Crystal record: LaLuO3 (Imma)

This crystal was derived from LaAlO3 (Imma) by replacing Al by Lu.

The geometry is from PBEsol (VASP, 520 eV cutoff) under symmetry constraints. Values from the machine-learned potential SevenNet-0 follow a separate relaxation.

Computing times, on virtual CPUs of a shared AMD EPYC server
Method | k-points | One run
PBEsol (VASP) | 6×6×6 | 4.7 min on 4 CPUs
SevenNet-0 | n/a | under 1 s on 1 CPU
One run is the wall time to compute the 10-atom cell from scratch, at fixed geometry with those k-points, plus any analysis of its bands, orbitals and charges, which differs between methods.

The crystal is orthorhombic (Imma). Its primitive cell in extended XYZ format, in Å:
10
Lattice="-2.9446 4.2156 2.9285 2.9446 -4.2156 2.9285 2.9446 4.2156 -2.9285" pbc="T T T"
O 1.472 4.864 1.464
O -1.472 4.864 1.464
O 1.472 -0.648 1.464
O 1.472 3.567 -1.464
O 2.945 2.108 0.771
O 0 2.108 2.157
Lu 0 0 2.928
Lu 2.945 0 0
La 0 6.323 0.159
La 2.945 -2.108 2.769

La has 5 O at 2.32 to 2.45 Å; Lu has 6 O at 2.18 to 2.24 Å.

Property | PBEsol | SevenNet-0
Band gap (eV) | 3.58 | n/a
Formation energy (eV/atom) | −3.549 | −3.575
Volume per atom (Å³) | 14.54 | 14.86
Bulk modulus (GPa) | n/a | 134
Mean electronic permittivity | 4.79 | n/a

In PBEsol the gap is direct; the valence edge is mainly O p and Lu f. PBEsol in the program GPAW has no result, as it didn't converge within the allowed steps.

A sample of this composition has been made, with a cell that fits P-3m1 (Tromm et al., 2016).

At 0 K, PBEsol finds it unstable, with imaginary vibration at the zone centre (down to 60i cm⁻¹).